Tetragonal NaBaSb from first principles

This crystal was modelled from NaBaAs (P4/nmm) by replacing As by Sb.

VASP relaxed the cell in r2SCAN, with PBE PAW potentials (Na_pv, Sb, Ba_sv_GW), a 520 eV cutoff, Gaussian smearing of 0.02 eV. That geometry also served for the hybrid HSE06 (VASP).

Computing times, on virtual CPUs of a shared Intel Xeon server
Method | k-points | One run
r2SCAN (VASP) | 5×5×3 | not given
SCAN (GPAW) | 5×5×3 | 5.5 min on 2 CPUs
B3PW91 (VASP) | 3×3×2 | not given
HSE06 (VASP) | 3×3×2 | not given
One run is the wall time to compute the 6-atom cell from scratch, at fixed geometry with those k-points, plus any analysis of its bands, orbitals and charges, which differs between methods.

Spin-orbit coupling is left out of the properties listed below, though the crystal holds Sb. For the thermal conductivity, force constants were fitted to randomly displaced supercells, with k-meshes of their own, for the phonons' Boltzmann equation with three-phonon, four-phonon and isotope scattering. The crystal is perfect, ordered and at its 0 K volume, and conduction and scattering by electrons are left out. With r2SCAN or PBEsol, half of about 90 measured crystals came within a fifth and nine in ten within a factor of 2, not counting the softest and most anharmonic, for which no value is given. Where no program gave Born charges under r2SCAN, PBEsol's were used, which in eleven tests changed a value by up to 4%. A learned potential lacks long-range dipole forces, and is typically 10 to 25% from DFT.

Property | Method and value
Band gap (eV) | r2SCAN gives 0.80, HSE06 gives 1.03
Formation energy (eV/atom) | r2SCAN gives −1.048
Volume per atom (Å³) | r2SCAN gives 35.58
Mean lattice thermal conductivity at 300 K (W/(m K)) | r2SCAN gives 2.45

In r2SCAN the gap is indirect; the valence edge is mainly Sb p; the conduction edge is mainly Ba d. All-electron PBEsol+SOC in the program FLEUR disagrees on the band gap, giving 0.23 eV. The hybrid B3PW91 in the program VASP disagrees on the band gap, giving 1.50 eV.

A sample of this composition has been made, with a cell that fits P-62m (Wang et al., 2023).

At 0 K, PBEsol in the program VASP finds no imaginary vibration at the zone centre.

The crystal is tetragonal, P4/nmm (No. 129, origin choice 1), with a = 5.042 Å, c = 8.398 Å. Its sites are Na 2a (0, 0, 0); Sb 2c (0, 1/2, 0.240); Ba 2c (1/2, 0, 0.337).